Relaxed structures: Mg4CoCu3

Superlattices of Mg4CoCu3 and Cd4CoCu3 were built with (001) interfaces. Each has n planes of Mg and then n of Cd, and n was varied. Each stands free: its atoms and lattice relaxed, so the two kinds of layer share one in-plane lattice. The two pure crystals are given unstrained, in the same structure.

Mg4CoCu3 (P4/mmm), spin-polarized, relaxed in PBEsol (VASP):
{"group": "P4/mmm", "cell": {"a": 4.371, "c": 6.139}, "sites": [["Co", "1a", 0, 0, 0], ["Cu", "1b", 0, 0, 0.5], ["Cu", "1c", 0.5, 0.5, 0], ["Cu", "1d", 0.5, 0.5, 0.5], ["Mg", "4i", 0, 0.5, 0.2448]]}

Mg4CoCu3 (P4/mmm), spin-polarized, relaxed in LDA (our DFT code):
{"group": "P4/mmm", "cell": {"a": 4.292, "c": 6.056}, "sites": [["Co", "1a", 0, 0, 0], ["Cu", "1b", 0, 0, 0.5], ["Cu", "1c", 0.5, 0.5, 0], ["Cu", "1d", 0.5, 0.5, 0.5], ["Mg", "4i", 0, 0.5, 0.2446]]}

Mg2Cd2CoCu3 (P4mm), 1 + 1 superlattice, spin-polarized, relaxed in LDA (our DFT code):
{"group": "P4mm", "cell": {"a": 4.362, "c": 5.952}, "sites": [["Cd", "2c", 0, 0.5, 0.2471], ["Co", "1a", 0, 0, 0.9952], ["Cu", "1a", 0, 0, 0.506], ["Cu", "1b", 0.5, 0.5, 0.5039], ["Cu", "1b", 0.5, 0.5, 0.9922], ["Mg", "2c", 0, 0.5, 0.7543]]}

Mg2Cd2CoCu3 (P4mm), 1 + 1 superlattice, spin-polarized, relaxed in r2SCAN (our DFT code):
{"group": "P4mm", "cell": {"a": 4.465, "c": 6.148}, "sites": [["Cd", "2c", 0, 0.5, 0.2485], ["Co", "1a", 0, 0, 0.9977], ["Cu", "1a", 0, 0, 0.506], ["Cu", "1b", 0.5, 0.5, 0.5046], ["Cu", "1b", 0.5, 0.5, 0.9923], ["Mg", "2c", 0, 0.5, 0.7512]]}

Mg2Cd2CoCu3 (P4/mmm), 2 + 2 superlattice, spin-polarized, relaxed in LDA (our DFT code) (doubtful):
{"group": "P4/mmm", "cell": {"a": 4.332, "c": 12.098}, "sites": [["Cd", "4i", 0, 0.5, 0.1291], ["Co", "2g", 0, 0, 0.2557], ["Cu", "1a", 0, 0, 0], ["Cu", "1b", 0, 0, 0.5], ["Cu", "1c", 0.5, 0.5, 0], ["Cu", "1d", 0.5, 0.5, 0.5], ["Cu", "2h", 0.5, 0.5, 0.2547], ["Mg", "4i", 0, 0.5, 0.3742]]}

Mg2Cd2CoCu3 (P4/mmm), 2 + 2 superlattice, spin-polarized, relaxed in r2SCAN (our DFT code) (doubtful):
{"group": "P4/mmm", "cell": {"a": 4.441, "c": 12.47}, "sites": [["Cd", "4i", 0, 0.5, 0.1283], ["Co", "2g", 0, 0, 0.2532], ["Cu", "1a", 0, 0, 0], ["Cu", "1b", 0, 0, 0.5], ["Cu", "1c", 0.5, 0.5, 0], ["Cu", "1d", 0.5, 0.5, 0.5], ["Cu", "2h", 0.5, 0.5, 0.255], ["Mg", "4i", 0, 0.5, 0.376]]}

Cd4CoCu3 (P4/mmm), spin-polarized, unstable to distortion according to a learned potential, relaxed in LDA (our DFT code):
{"group": "P4/mmm", "cell": {"a": 4.3, "c": 6.25}, "sites": [["Cd", "4i", 0, 0.5, 0.2473], ["Co", "1a", 0, 0, 0], ["Cu", "1b", 0, 0, 0.5], ["Cu", "1c", 0.5, 0.5, 0], ["Cu", "1d", 0.5, 0.5, 0.5]]}

Cd4CoCu3 (P4/mmm), spin-polarized, unstable to distortion according to a learned potential, relaxed in r2SCAN (our DFT code) (doubtful):
{"group": "P4/mmm", "cell": {"a": 4.438, "c": 6.372}, "sites": [["Cd", "4i", 0, 0.5, 0.2495], ["Co", "1a", 0, 0, 0], ["Cu", "1b", 0, 0, 0.5], ["Cu", "1c", 0.5, 0.5, 0], ["Cu", "1d", 0.5, 0.5, 0.5]]}
